Crystal record: Cr2CN (P-6m2)

This crystal was derived from W2CN (P3m1; itself made from WN by substitution) by replacing W by Cr.

PBEsol: plane-wave DFT (VASP), gave the structure
SevenNet-l3i5: machine-learned potential, relaxed for itself
r2SCAN: meta-GGA DFT (VASP), at the PBEsol geometry

Computing times, on virtual CPUs of a shared server
Method | k-points | One run
PBEsol (VASP) | 15×15×7 | 5.6 min on 1 CPU
r2SCAN (VASP) | 15×15×7 | 10 min on 1 CPU
SevenNet-l3i5 | n/a | under 1 s on 1 CPU
One run is the wall time to compute the 4-atom cell from scratch, at fixed geometry with those k-points, plus any analysis of its bands, orbitals and charges, which differs between methods.

The cell's proportions changed by 69% as it relaxed. The density of states is a broadened average over interpolated bands, and can be 20% or more from the value at the Fermi level itself. The formation energy's elemental references include diamond-cubic C. The Fermi velocity is from interpolated bands, which at times puts it 10 to 20% too low. The spins were started parallel, and another order may lie lower.

The crystal is hexagonal (P-6m2). Its primitive cell in extended XYZ format, in Å:
4
Lattice="3.2942 0 0 -1.6471 2.8528 0 0 0 3.9755" pbc="T T T"
C 1.647 0.951 1.739
N 0 1.902 3.727
Cr 0 1.902 1.739
Cr 1.647 0.951 3.727

Property | PBEsol | SevenNet-l3i5 | r2SCAN
Formation energy (eV/atom) | −0.232 | −0.198 | n/a
Spin moment per atom (μB) | 0.14 | n/a | 0.87
Volume per atom (Å³) | 9.34 | 10.01 | n/a
Density of states at E_F (states/eV per atom) | 1.05 | n/a | 0.57
Mean Fermi velocity (10⁵ m/s) | 2.0 | n/a | 2.9

It has no band gap in PBEsol, and the states at the Fermi level are mainly Cr d.

At 0 K, SevenNet-l3i5 finds it unstable against strain.